Relaxed structures: W2MoVTe8

One point defect at a time was put into W2MoVTe8: Te vacancy (site 2 of 8); W vacancy (site 1 of 2); V-on-W antisite (site 1 of 2). The perfect cell has 36 atoms. Its lattice was held, and the atoms relaxed.

W2MoVTe8 (P3m1), spin-polarized, relaxed in r2SCAN+rVV10:
{"group": "P3m1", "cell": {"a": 3.555, "c": 28.282}, "sites": [["Mo", "1b", "1/3", "2/3", 0.1244], ["Te", "1b", "1/3", "2/3", 0.3114], ["Te", "1b", "1/3", "2/3", 0.4383], ["Te", "1b", "1/3", "2/3", 0.8134], ["Te", "1b", "1/3", "2/3", 0.9369], ["Te", "1c", "2/3", "1/3", 0.0611], ["Te", "1c", "2/3", "1/3", 0.1877], ["Te", "1c", "2/3", "1/3", 0.5622], ["Te", "1c", "2/3", "1/3", 0.6891], ["V", "1c", "2/3", "1/3", 0.8751], ["W", "1b", "1/3", "2/3", 0.6256], ["W", "1c", "2/3", "1/3", 0.3749]]}

W2MoVTe8 (P3m1), spin-polarized, relaxed in rVV10:
{"group": "P3m1", "cell": {"a": 3.61, "c": 28.333}, "sites": [["Mo", "1b", "1/3", "2/3", 0.1244], ["Te", "1b", "1/3", "2/3", 0.3105], ["Te", "1b", "1/3", "2/3", 0.4393], ["Te", "1b", "1/3", "2/3", 0.8126], ["Te", "1b", "1/3", "2/3", 0.9376], ["Te", "1c", "2/3", "1/3", 0.0601], ["Te", "1c", "2/3", "1/3", 0.1886], ["Te", "1c", "2/3", "1/3", 0.5612], ["Te", "1c", "2/3", "1/3", 0.6901], ["V", "1c", "2/3", "1/3", 0.8751], ["W", "1b", "1/3", "2/3", 0.6256], ["W", "1c", "2/3", "1/3", 0.3749]]}

A neutral Te vacancy (site 2 of 8) in W2MoVTe8 (P3m1), 36-atom cell, spin-polarized, relaxed in r2SCAN+rVV10:
{"group": "P31m", "cell": {"a": 6.157, "c": 28.282}, "sites": [["Mo", "1a", 0, 0, 0.8752], ["Mo", "2b", "1/3", "2/3", 0.8758], ["Te", "1a", 0, 0, 0.1266], ["Te", "1a", 0, 0, 0.5635], ["Te", "1a", 0, 0, 0.6904], ["Te", "2b", "1/3", "2/3", 0.0576], ["Te", "2b", "1/3", "2/3", 0.1955], ["Te", "2b", "1/3", "2/3", 0.5636], ["Te", "2b", "1/3", "2/3", 0.6903], ["Te", "3c", 0, 0.666, 0.8123], ["Te", "3c", 0, 0.666, 0.4414], ["Te", "3c", 0, 0.668, 0.3147], ["Te", "3c", 0, 0.6682, 0.9388], ["V", "3c", 0, 0.5704, 0.1266], ["W", "1a", 0, 0, 0.3783], ["W", "2b", "1/3", "2/3", 0.3778], ["W", "3c", 0, 0.6668, 0.627]]}

A neutral Te vacancy (site 2 of 8) in W2MoVTe8 (P3m1), 36-atom cell, spin-polarized, relaxed in rVV10:
{"group": "P31m", "cell": {"a": 6.253, "c": 28.333}, "sites": [["Mo", "1a", 0, 0, 0.8758], ["Mo", "2b", "1/3", "2/3", 0.8764], ["Te", "1a", 0, 0, 0.1265], ["Te", "1a", 0, 0, 0.5626], ["Te", "1a", 0, 0, 0.6914], ["Te", "2b", "1/3", "2/3", 0.0574], ["Te", "2b", "1/3", "2/3", 0.1958], ["Te", "2b", "1/3", "2/3", 0.5626], ["Te", "2b", "1/3", "2/3", 0.6914], ["Te", "3c", 0, 0.6659, 0.812], ["Te", "3c", 0, 0.666, 0.4417], ["Te", "3c", 0, 0.6683, 0.3129], ["Te", "3c", 0, 0.6685, 0.9404], ["V", "3c", 0, 0.5724, 0.1266], ["W", "1a", 0, 0, 0.3777], ["W", "2b", "1/3", "2/3", 0.3771], ["W", "3c", 0, 0.6668, 0.627]]}

A neutral W vacancy (site 1 of 2) in W2MoVTe8 (P3m1), 36-atom cell, spin-polarized, relaxed in r2SCAN+rVV10:
{"group": "P31m", "cell": {"a": 6.157, "c": 28.282}, "sites": [["Mo", "1a", 0, 0, 0.8758], ["Mo", "2b", "1/3", "2/3", 0.8758], ["Te", "1a", 0, 0, 0.0636], ["Te", "1a", 0, 0, 0.187], ["Te", "1a", 0, 0, 0.5614], ["Te", "1a", 0, 0, 0.6877], ["Te", "2b", "1/3", "2/3", 0.0636], ["Te", "2b", "1/3", "2/3", 0.1873], ["Te", "2b", "1/3", "2/3", 0.5609], ["Te", "2b", "1/3", "2/3", 0.6881], ["Te", "3c", 0, 0.6666, 0.9391], ["Te", "3c", 0, 0.6667, 0.8125], ["Te", "3c", 0, 0.6722, 0.3117], ["Te", "3c", 0, 0.6725, 0.4368], ["V", "3c", 0, 0.6663, 0.1254], ["W", "2b", "1/3", "2/3", 0.3743], ["W", "3c", 0, 0.6651, 0.6245]]}

A neutral W vacancy (site 1 of 2) in W2MoVTe8 (P3m1), 36-atom cell, spin-polarized, relaxed in rVV10:
{"group": "P31m", "cell": {"a": 6.253, "c": 28.333}, "sites": [["Mo", "1a", 0, 0, 0.8764], ["Mo", "2b", "1/3", "2/3", 0.8764], ["Te", "1a", 0, 0, 0.063], ["Te", "1a", 0, 0, 0.1874], ["Te", "1a", 0, 0, 0.5606], ["Te", "1a", 0, 0, 0.689], ["Te", "2b", "1/3", "2/3", 0.0629], ["Te", "2b", "1/3", "2/3", 0.1879], ["Te", "2b", "1/3", "2/3", 0.5601], ["Te", "2b", "1/3", "2/3", 0.6894], ["Te", "3c", 0, 0.6666, 0.9406], ["Te", "3c", 0, 0.6667, 0.8121], ["Te", "3c", 0, 0.6718, 0.4371], ["Te", "3c", 0, 0.6719, 0.3098], ["V", "3c", 0, 0.6661, 0.1254], ["W", "2b", "1/3", "2/3", 0.3732], ["W", "3c", 0, 0.665, 0.6248]]}

A neutral V-on-W antisite (site 1 of 2) in W2MoVTe8 (P3m1), 36-atom cell, spin-polarized, relaxed in r2SCAN+rVV10:
{"group": "P31m", "cell": {"a": 6.157, "c": 28.282}, "sites": [["Mo", "1a", 0, 0, 0.8755], ["Mo", "2b", "1/3", "2/3", 0.8755], ["Te", "1a", 0, 0, 0.0638], ["Te", "1a", 0, 0, 0.1873], ["Te", "1a", 0, 0, 0.5608], ["Te", "1a", 0, 0, 0.6873], ["Te", "2b", "1/3", "2/3", 0.0638], ["Te", "2b", "1/3", "2/3", 0.1875], ["Te", "2b", "1/3", "2/3", 0.5605], ["Te", "2b", "1/3", "2/3", 0.6875], ["Te", "3c", 0, 0.6667, 0.9388], ["Te", "3c", 0, 0.6667, 0.8122], ["Te", "3c", 0, 0.6709, 0.4374], ["Te", "3c", 0, 0.6709, 0.3122], ["V", "1a", 0, 0, 0.3749], ["V", "3c", 0, 0.6665, 0.1256], ["W", "2b", "1/3", "2/3", 0.3749], ["W", "3c", 0, 0.6659, 0.624]]}

A neutral V-on-W antisite (site 1 of 2) in W2MoVTe8 (P3m1), 36-atom cell, spin-polarized, relaxed in rVV10:
{"group": "P31m", "cell": {"a": 6.253, "c": 28.333}, "sites": [["Mo", "1a", 0, 0, 0.8758], ["Mo", "2b", "1/3", "2/3", 0.8758], ["Te", "1a", 0, 0, 0.0631], ["Te", "1a", 0, 0, 0.188], ["Te", "1a", 0, 0, 0.56], ["Te", "1a", 0, 0, 0.6886], ["Te", "2b", "1/3", "2/3", 0.0631], ["Te", "2b", "1/3", "2/3", 0.1882], ["Te", "2b", "1/3", "2/3", 0.5597], ["Te", "2b", "1/3", "2/3", 0.6888], ["Te", "3c", 0, 0.6667, 0.9401], ["Te", "3c", 0, 0.6667, 0.8115], ["Te", "3c", 0, 0.6715, 0.4378], ["Te", "3c", 0, 0.6715, 0.3108], ["V", "1a", 0, 0, 0.3743], ["V", "3c", 0, 0.6665, 0.1256], ["W", "2b", "1/3", "2/3", 0.3743], ["W", "3c", 0, 0.666, 0.6243]]}
